Relaxed structures: YSb

In YSb, one Sb atom in 16 was replaced by Si or As. All runs used one cell of 32 atoms, in which the atoms and the lattice relaxed.

As substituting for Sb in YSb (Fm-3m), 1 in 16, relaxed in PBEsol (VASP):
{"group": "Im-3m", "cell": {"a": 12.196}, "sites": [["As", "2a", 0, 0, 0], ["Sb", "6b", 0, 0, 0.5], ["Sb", "24h", 0, 0.2497, 0.2497], ["Y", "8c", 0.25, 0.25, 0.25], ["Y", "12d", 0, 0.25, 0.5], ["Y", "12e", 0, 0, 0.2425]]}
